Relaxed structures: GeSiS4

In GeSiS4, every Si atom was replaced by C or Sn. Each began in the structure of GeSiS4, and the atoms and the lattice relaxed within its symmetry.

GeSnS4 (I-4), relaxed in LDA (GPAW) (doubtful: it relaxed to a cell whose proportions differ from the given one's by over 8%):
{"group": "I-4", "cell": {"a": 5.398, "c": 9.712}, "sites": [["Ge", "2c", 0, 0.5, 0.25], ["S", "8g", 0.2259, 0.7641, 0.3719], ["Sn", "2a", 0, 0, 0]]}

GeCS4 (I-4), held on the lattice of GeSiS4, relaxed in PBEsol (VASP):
{"group": "I-4", "cell": {"a": 5.545, "c": 8.794}, "sites": [["C", "2a", 0, 0, 0], ["Ge", "2c", 0, 0.5, 0.25], ["S", "8g", 0.1955, 0.2043, 0.1109]]}

GeCS4 (I-4), held on the lattice of GeSiS4, relaxed in r2SCAN (VASP):
{"group": "I-4", "cell": {"a": 5.614, "c": 8.851}, "sites": [["C", "2a", 0, 0, 0], ["Ge", "2c", 0, 0.5, 0.25], ["S", "8g", 0.1898, 0.2059, 0.1118]]}
